Computed properties of MnFePd3Ni3 (Pmmm)

The starting structure is that of Ni3Fe (Pm-3m), with 1/2 of the Fe replaced by Mn and 1/2 of the Ni replaced by Pd in one ordered arrangement.

The geometry is from r2SCAN (our DFT code, 500 eV cutoff) under symmetry constraints. Single-point runs followed with LDA (VASP). Values from PBEsol (our DFT code) follow a separate relaxation.

Computing times, on virtual CPUs of a shared Intel Xeon (Granite Rapids) server
Method | k-points | One run
r2SCAN (our DFT code) | 10×10×5 | 74 s on 12 CPUs
PBEsol (our DFT code) | 10×10×5 | 2.4 min on 4 CPUs
LDA (VASP) | 10×10×5 | not given
r2SCAN+rVV10 (our DFT code) | 10×10×5 | 2.7 min on 4 CPUs
One run is the wall time to compute the 8-atom cell from scratch, at fixed geometry with those k-points, plus any analysis of its bands, orbitals and charges, which differs between methods.

The formation energy's elemental references include antiferromagnetic fcc Mn. The density of states is a broadened average over interpolated bands, and can be 20% or more from the value at the Fermi level itself. Bulk MnFePd3Ni3 was computed with parallel spins. At its relaxed geometry under PBEsol, one antiparallel start ends about 35 meV per magnetic atom higher, and no other order was tried. The k-mesh alone can make changes of about 3% in the density of states, so its trend here is hardly resolved.

data_MnFePd3Ni3
_symmetry_space_group_name_H-M 'Pmmm'
_symmetry_Int_Tables_number 47
_cell_length_a 3.685
_cell_length_b 3.737
_cell_length_c 7.49
_cell_angle_alpha 90
_cell_angle_beta 90
_cell_angle_gamma 90
loop_
_atom_site_label
_atom_site_fract_x
_atom_site_fract_y
_atom_site_fract_z
Mn1 0 0 0.5
Fe1 0 0 0
Ni1 0 0.5 0.2306
Ni2 0.5 0.5 0
Pd1 0.5 0 0.2358
Pd2 0.5 0.5 0.5

Formation energy (eV/atom): r2SCAN gives −0.207, PBEsol gives −0.090
Spin moment per atom (μB): r2SCAN gives 1.30, PBEsol gives 1.22, LDA gives 1.19
Volume per atom (Å³): r2SCAN gives 12.89, PBEsol gives 12.53
Density of states at E_F (states/eV per atom): r2SCAN gives 0.47, PBEsol gives 0.68, LDA gives 0.76

It has no band gap in r2SCAN, and the states at the Fermi level are mainly Ni d and Pd d. The machine-learned potential SevenNet-0 has no result, as it relaxes the parent to another structure.